Relaxed structures: Nb

Superlattices of Nb and W were built with (001) interfaces. Each has n planes of Nb and then n of W, and n was varied. Each stands free: its atoms and lattice relaxed, so the two kinds of layer share one in-plane lattice. The two pure crystals are given unstrained, in the same structure.

NbW (Pm-3m), 1 + 1 superlattice, relaxed in PBEsol (our DFT code):
{"group": "Pm-3m", "cell": {"a": 3.205}, "sites": [["Nb", "1b", 0.5, 0.5, 0.5], ["W", "1a", 0, 0, 0]]}

NbW (Pm-3m), 1 + 1 superlattice, relaxed in LDA (VASP):
{"group": "Pm-3m", "cell": {"a": 3.194}, "sites": [["Nb", "1b", 0.5, 0.5, 0.5], ["W", "1a", 0, 0, 0]]}

NbW (Pm-3m), 1 + 1 superlattice, relaxed in r2SCAN (our DFT code):
{"group": "Pm-3m", "cell": {"a": 3.227}, "sites": [["Nb", "1b", 0.5, 0.5, 0.5], ["W", "1a", 0, 0, 0]]}

NbW (P4/nmm), 2 + 2 superlattice, relaxed in PBEsol (our DFT code):
{"group": "P4/nmm", "origin": 2, "cell": {"a": 3.197, "c": 6.445}, "sites": [["Nb", "2c", 0.25, 0.25, 0.6291], ["W", "2c", 0.25, 0.25, 0.1197]]}

NbW (P4/mmm), 3 + 3 superlattice, relaxed in PBEsol (our DFT code):
{"group": "P4/mmm", "cell": {"a": 3.197, "c": 9.67}, "sites": [["Nb", "1b", 0, 0, 0.5], ["Nb", "2h", 0.5, 0.5, 0.3272], ["W", "1c", 0.5, 0.5, 0], ["W", "2g", 0, 0, 0.161]]}

NbW (P4/nmm), 4 + 4 superlattice, relaxed in PBEsol (our DFT code):
{"group": "P4/nmm", "origin": 2, "cell": {"a": 3.193, "c": 12.931}, "sites": [["Nb", "2c", 0.25, 0.25, 0.4358], ["Nb", "2c", 0.25, 0.25, 0.6942], ["W", "2c", 0.25, 0.25, 0.1803], ["W", "2c", 0.25, 0.25, 0.939]]}
